Relaxed structures: HfZrO4

Films of HfZrO4 with (010) faces were cut to different thicknesses. Each has the bulk's composition, and bare surfaces. Indices refer to the conventional cell of the ordered crystal (P21/m). On the tetragonal axes of the simpler crystal in which Zr and Hf aren't told apart, (010) is of the type {100}. The in-plane lattice was held at the bulk's, and all atoms relaxed.

HfZrO4 (P21/m), relaxed in PBE (VASP):
{"group": "P2_1/m", "cell": {"a": 6.37, "b": 3.607, "c": 6.373, "beta": 111.11}, "sites": [["Hf", "2e", 0.2493, 0.75, 0.5009], ["O", "2e", 0.0984, 0.75, 0.1546], ["O", "2e", 0.1513, 0.25, 0.5935], ["O", "2e", 0.3456, 0.75, 0.8993], ["O", "2e", 0.4042, 0.25, 0.3488], ["Zr", "2e", 0.2499, 0.25, 0.0011]]}

The (010) surface of HfZrO4 (P21/m), 3.6 Å film, relaxed in PBE (VASP):
12
Lattice="6.3734 0.0001 0 -2.2941 5.9421 0 0 0 14.8038" pbc="T T F"
O 2.614 3.637 6.44
O 0.318 5.277 6.44
O 0.603 0.712 6.476
O 4.624 2.259 6.476
Zr -1.721 4.457 6.914
Hf 2.613 1.486 6.957
Hf 1.466 4.457 7.846
Zr -0.574 1.486 7.89
O -0.544 3.683 8.328
O 3.477 5.23 8.328
O 3.761 0.665 8.364
O 1.465 2.306 8.364

The (010) surface of HfZrO4 (P21/m), 5.4 Å film, relaxed in PBE (VASP):
18
Lattice="6.3734 0.0001 0 -2.2941 5.9421 0 0 0 16.6075" pbc="T T F"
O 2.817 3.4 5.893
O 0.633 5.332 6.461
O 4.86 2.229 6.59
Zr 4.46 4.28 6.609
O 0.689 0.565 6.722
Hf 2.612 1.457 6.659
O 3.67 0.878 8.304
Zr -0.463 1.629 8.304
O 1.623 2.481 8.304
O -0.661 3.832 8.304
Hf 1.232 4.69 8.304
O 3.326 4.775 8.304
O 0.689 0.565 9.886
Hf 2.612 1.457 9.948
O 4.86 2.229 10.017
Zr 4.46 4.28 9.999
O 0.633 5.332 10.146
O 2.817 3.4 10.714

The (010) surface of HfZrO4 (P21/m), 7.2 Å film, relaxed in PBE (VASP):
24
Lattice="6.3734 0.0001 0 -2.2941 5.9421 0 0 0 18.4113" pbc="T T F"
O 0.214 0.964 6.359
O 4.232 2.515 6.41
O 2.233 3.911 6.365
O -0.057 5.546 6.416
Hf 2.173 1.785 6.805
Zr 4.2 4.767 6.767
Zr 5.396 1.765 7.864
Hf 1.061 4.731 7.866
O 2.989 5.583 8.146
O 0.964 2.627 8.163
O -1.103 4.048 8.333
O 3.209 1.065 8.376
O 0.871 4.877 10.035
O 5.183 1.895 10.079
O 3.115 3.315 10.248
O 1.09 0.359 10.265
Hf 3.019 1.211 10.545
Zr -1.316 4.177 10.547
Zr -0.12 1.175 11.645
Hf 1.906 4.157 11.607
O 4.136 0.396 11.996
O 1.847 2.031 12.046
O -0.152 3.427 12.001
O 3.865 4.978 12.052
